Relaxed structures: Zr2PdCu3In2

In Zr2PdCu3In2, every Cu atom was replaced by Ni, Zn or Ag. Each began in the structure of Zr2PdCu3In2, and the atoms and the lattice relaxed within its symmetry.

Zr2PdZn3In2 (P-4m2), unstable to distortion according to a learned potential, relaxed in PBEsol:
{"group": "P-4m2", "cell": {"a": 4.638, "c": 6.517}, "sites": [["In", "2g", 0, 0.5, 0.7576], ["Pd", "1a", 0, 0, 0], ["Zn", "1b", 0.5, 0.5, 0], ["Zn", "1c", 0.5, 0.5, 0.5], ["Zn", "1d", 0, 0, 0.5], ["Zr", "2g", 0, 0.5, 0.2541]]}

Zr2PdAg3In2 (P-4m2), relaxed in PBEsol:
{"group": "P-4m2", "cell": {"a": 4.714, "c": 6.627}, "sites": [["Ag", "1b", 0.5, 0.5, 0], ["Ag", "1c", 0.5, 0.5, 0.5], ["Ag", "1d", 0, 0, 0.5], ["In", "2g", 0, 0.5, 0.7524], ["Pd", "1a", 0, 0, 0], ["Zr", "2g", 0, 0.5, 0.2417]]}

Zr2PdZn3In2 (P-4m2), held on the lattice of Zr2PdCu3In2, relaxed in r2SCAN:
{"group": "P-4m2", "cell": {"a": 4.555, "c": 6.44}, "sites": [["In", "2g", 0, 0.5, 0.7569], ["Pd", "1a", 0, 0, 0], ["Zn", "1b", 0.5, 0.5, 0], ["Zn", "1c", 0.5, 0.5, 0.5], ["Zn", "1d", 0, 0, 0.5], ["Zr", "2g", 0, 0.5, 0.2566]]}

Zr2PdZn3In2 (P-4m2), held on the lattice of Zr2PdCu3In2, relaxed in PBEsol:
{"group": "P-4m2", "cell": {"a": 4.523, "c": 6.397}, "sites": [["In", "2g", 0, 0.5, 0.7563], ["Pd", "1a", 0, 0, 0], ["Zn", "1b", 0.5, 0.5, 0], ["Zn", "1c", 0.5, 0.5, 0.5], ["Zn", "1d", 0, 0, 0.5], ["Zr", "2g", 0, 0.5, 0.2564]]}
